Relaxed structures: InAlGa3Sb5

A uniaxial stress strained InAlGa3Sb5 along [001]. Positive strain is tensile. Indices refer to the conventional cell of the ordered crystal (Pm). The atoms and the rest of the lattice relaxed, so that the only stress is the imposed one.

InAlGa3Sb5 (Pm), +1% uniaxial strain along [001], relaxed in PBEsol (VASP):
{"group": "Pm", "cell": {"a": 7.559, "b": 4.407, "c": 18.281, "beta": 98.04}, "sites": [["Al", "1a", 0.9974, 0, 0.9935], ["Al", "1b", 0.3003, 0.5, 0.4061], ["Ga", "1a", 0.1994, 0, 0.6025], ["Ga", "1a", 0.5985, 0, 0.7974], ["Ga", "1a", 0.8008, 0, 0.4071], ["Ga", "1b", 0.0988, 0.5, 0.7976], ["Ga", "1b", 0.4975, 0.5, 0.9927], ["Ga", "1b", 0.7002, 0.5, 0.6026], ["In", "1a", 0.3998, 0, 0.1972], ["In", "1b", 0.8979, 0.5, 0.198], ["Sb", "1a", 0.1505, 0, 0.4552], ["Sb", "1a", 0.35, 0, 0.0414], ["Sb", "1a", 0.5501, 0, 0.6505], ["Sb", "1a", 0.7555, 0, 0.2603], ["Sb", "1a", 0.9489, 0, 0.8455], ["Sb", "1b", 0.0506, 0.5, 0.6508], ["Sb", "1b", 0.2553, 0.5, 0.2586], ["Sb", "1b", 0.4492, 0.5, 0.8458], ["Sb", "1b", 0.6525, 0.5, 0.4553], ["Sb", "1b", 0.8468, 0.5, 0.0421]]}

InAlGa3Sb5 (Pm), +2% uniaxial strain along [001], relaxed in PBEsol (VASP):
{"group": "Pm", "cell": {"a": 7.55, "b": 4.395, "c": 18.462, "beta": 98.27}, "sites": [["Al", "1a", 0.9974, 0, 0.9931], ["Al", "1b", 0.2996, 0.5, 0.4057], ["Ga", "1a", 0.1991, 0, 0.6022], ["Ga", "1a", 0.5984, 0, 0.7971], ["Ga", "1a", 0.8003, 0, 0.4069], ["Ga", "1b", 0.0988, 0.5, 0.7972], ["Ga", "1b", 0.4977, 0.5, 0.9925], ["Ga", "1b", 0.6997, 0.5, 0.6022], ["In", "1a", 0.3995, 0, 0.1969], ["In", "1b", 0.8975, 0.5, 0.1978], ["Sb", "1a", 0.1505, 0, 0.4556], ["Sb", "1a", 0.3505, 0, 0.0417], ["Sb", "1a", 0.5502, 0, 0.6507], ["Sb", "1a", 0.7558, 0, 0.2607], ["Sb", "1a", 0.9494, 0, 0.8457], ["Sb", "1b", 0.0506, 0.5, 0.651], ["Sb", "1b", 0.2556, 0.5, 0.2589], ["Sb", "1b", 0.4497, 0.5, 0.8461], ["Sb", "1b", 0.6522, 0.5, 0.4556], ["Sb", "1b", 0.8475, 0.5, 0.0425]]}

InAlGa3Sb5 (Pm), +3% uniaxial strain along [001], relaxed in PBEsol (VASP):
{"group": "Pm", "cell": {"a": 7.542, "b": 4.384, "c": 18.644, "beta": 98.49}, "sites": [["Al", "1a", 0.9974, 0, 0.9927], ["Al", "1b", 0.299, 0.5, 0.4054], ["Ga", "1a", 0.1991, 0, 0.6019], ["Ga", "1a", 0.5984, 0, 0.7968], ["Ga", "1a", 0.7997, 0, 0.4066], ["Ga", "1b", 0.0988, 0.5, 0.7969], ["Ga", "1b", 0.4979, 0.5, 0.9923], ["Ga", "1b", 0.6996, 0.5, 0.6019], ["In", "1a", 0.399, 0, 0.1965], ["In", "1b", 0.897, 0.5, 0.1976], ["Sb", "1a", 0.1504, 0, 0.4559], ["Sb", "1a", 0.3509, 0, 0.042], ["Sb", "1a", 0.5505, 0, 0.6511], ["Sb", "1a", 0.7558, 0, 0.2609], ["Sb", "1a", 0.9498, 0, 0.846], ["Sb", "1b", 0.0509, 0.5, 0.6513], ["Sb", "1b", 0.2558, 0.5, 0.2592], ["Sb", "1b", 0.4501, 0.5, 0.8465], ["Sb", "1b", 0.6519, 0.5, 0.4558], ["Sb", "1b", 0.8482, 0.5, 0.0429]]}

InAlGa3Sb5 (Pm), +3% uniaxial strain along [001], other dimensions held, relaxed in PBEsol (VASP):
{"group": "Pm", "cell": {"a": 7.572, "b": 4.419, "c": 18.643, "beta": 98.04}, "sites": [["Al", "1a", 0.9969, 0, 0.9929], ["Al", "1b", 0.3, 0.5, 0.4055], ["Ga", "1a", 0.1995, 0, 0.6021], ["Ga", "1a", 0.5982, 0, 0.797], ["Ga", "1a", 0.8006, 0, 0.4065], ["Ga", "1b", 0.0986, 0.5, 0.7971], ["Ga", "1b", 0.4973, 0.5, 0.9924], ["Ga", "1b", 0.7001, 0.5, 0.6021], ["In", "1a", 0.3993, 0, 0.1968], ["In", "1b", 0.8974, 0.5, 0.1977], ["Sb", "1a", 0.1509, 0, 0.4557], ["Sb", "1a", 0.35, 0, 0.0419], ["Sb", "1a", 0.5505, 0, 0.6509], ["Sb", "1a", 0.7556, 0, 0.2606], ["Sb", "1a", 0.9492, 0, 0.8459], ["Sb", "1b", 0.051, 0.5, 0.6512], ["Sb", "1b", 0.2554, 0.5, 0.259], ["Sb", "1b", 0.4495, 0.5, 0.8464], ["Sb", "1b", 0.6525, 0.5, 0.4556], ["Sb", "1b", 0.8473, 0.5, 0.0427]]}
